Relaxed structures: BaSrHf2O6

In BaSrHf2O6, a fraction x of the Ba atoms was replaced by Pb. Every composition used one cell of 20 atoms with 2 of these sites, and the atoms and the lattice relaxed.

BaPbSr2Hf4O12 (P4/mmm), unstable to distortion according to a learned potential, relaxed in PBE (VASP):
{"group": "P4/mmm", "cell": {"a": 5.875, "c": 8.313}, "sites": [["Ba", "1a", 0, 0, 0], ["Hf", "4i", 0, 0.5, 0.2522], ["O", "2e", 0, 0.5, 0.5], ["O", "2f", 0, 0.5, 0], ["O", "8r", 0.2496, 0.2496, 0.256], ["Pb", "1c", 0.5, 0.5, 0], ["Sr", "1b", 0, 0, 0.5], ["Sr", "1d", 0.5, 0.5, 0.5]]}
